Orthorhombic SrIrNi from first principles

The starting structure is a calculated one from the Alexandria database (agm003600922).

How was it computed?
Structure relaxed by r2SCAN in our DFT code. Relaxed separately: the hybrid HSE06 (our DFT code), PBEsol (our DFT code) and the machine-learned potential SevenNet-0.

Computing times, on virtual CPUs of a shared AMD EPYC server
Method | k-points | One run
r2SCAN (our DFT code) | 10×10×10 | 1.7 min on 1 CPU
r2SCAN (VASP) | 10×10×10 | not given
PBEsol (our DFT code) | 10×10×10 | 59 s on 1 CPU
SCAN (VASP) | 10×10×10 | not given
HISS (our DFT code) | 8×8×8 | 51 s on 8 CPUs
HSE06 (our DFT code) | 8×8×8 | 48 s on 8 CPUs
SevenNet-0 | n/a | under 1 s on 1 CPU
PBEsol+DMFT (w2dynamics) | 8×8×8 | not given
One run is the wall time to compute the 6-atom cell from scratch, at fixed geometry with those k-points, plus any analysis of its bands, orbitals and charges, which differs between methods. DMFT's k-points and times are for primitive cells, which can have fewer atoms, and one run covers its bands and all the iterations of its loop.

The properties listed below are for a state with no moment on Ni. HSE06 tends to make a metal's bands too wide and its moments too large, so a GGA is often nearer to measurement. The density of states is a broadened average over interpolated bands, and can be 20% or more from the value at the Fermi level itself.

Where are the atoms?
{"space_group": "Imma (No. 74)", "abc_angstrom": [5.249, 5.372, 7.578], "angles": [90, 90, 90], "sites": [["Ni", "4a", 0, 0, 0], ["Sr", "4e", 0, 0.25, 0.6233], ["Ir", "4c", 0.25, 0.25, 0.25]]}

What does the calculation predict?
Property | r2SCAN | HSE06 | PBEsol | SevenNet-0
Formation energy (eV/atom) | −0.180 | −0.120 | −0.154 | −0.120
Volume per atom (Å³) | 17.81 | 17.78 | 17.36 | 18.31
Bulk modulus (GPa) | n/a | n/a | 127 | 96
Density of states at E_F (states/eV per atom) | 0.68 | 0.45 | 0.71 | n/a
Shear modulus (GPa) | n/a | n/a | 54 | 28
Debye temperature from elasticity (K) | n/a | n/a | 287 | 212
Highest phonon at Γ (cm⁻¹) | 193 | 199 | 204 | 185

It has no band gap in r2SCAN, and the states at the Fermi level are mainly Ir d and Ni d. It has none in HISS or HSE06 either. Dynamical mean-field theory (PBEsol+DMFT in w2dynamics; U = 8.5 eV and J = 0.93 eV on Ni d) describes the paramagnet at 600 K. Such results depend on U and J. The paramagnet is a Fermi liquid. It has a mass enhancement of 1.4 and no large unscreened d moment.

What is known of its stability?
At 0 K, r2SCAN finds no imaginary vibration at the zone centre, though SevenNet-0 finds a vibration that is very soft or unstable.